Relaxed structures: AsTaTe4

Hydrostatic pressure was applied to AsTaTe4. The atoms and the lattice relaxed at each pressure.

AsTaTe4 (Cmmm), unstable to distortion according to a learned potential, relaxed in PBE (GPAW):
{"group": "Cmmm", "cell": {"a": 9.641, "b": 9.784, "c": 3.975}, "sites": [["As", "2a", 0, 0, 0], ["Ta", "2c", 0, 0.5, 0.5], ["Te", "4h", 0.2119, 0, 0.5], ["Te", "4i", 0, 0.3018, 0]]}

AsTaTe4 (Cmmm), at 0.5 GPa, relaxed in PBE (GPAW):
{"group": "Cmmm", "cell": {"a": 9.62, "b": 9.742, "c": 3.96}, "sites": [["As", "2a", 0, 0, 0], ["Ta", "2c", 0, 0.5, 0.5], ["Te", "4h", 0.212, 0, 0.5], ["Te", "4i", 0, 0.3009, 0]]}

AsTaTe4 (Cmmm), at 1 GPa, relaxed in PBE (GPAW):
{"group": "Cmmm", "cell": {"a": 9.6, "b": 9.704, "c": 3.944}, "sites": [["As", "2a", 0, 0, 0], ["Ta", "2c", 0, 0.5, 0.5], ["Te", "4h", 0.2121, 0, 0.5], ["Te", "4i", 0, 0.3001, 0]]}

AsTaTe4 (Cmmm), at 2 GPa, relaxed in PBE (GPAW):
{"group": "Cmmm", "cell": {"a": 9.563, "b": 9.64, "c": 3.915}, "sites": [["As", "2a", 0, 0, 0], ["Ta", "2c", 0, 0.5, 0.5], ["Te", "4h", 0.2123, 0, 0.5], ["Te", "4i", 0, 0.2986, 0]]}
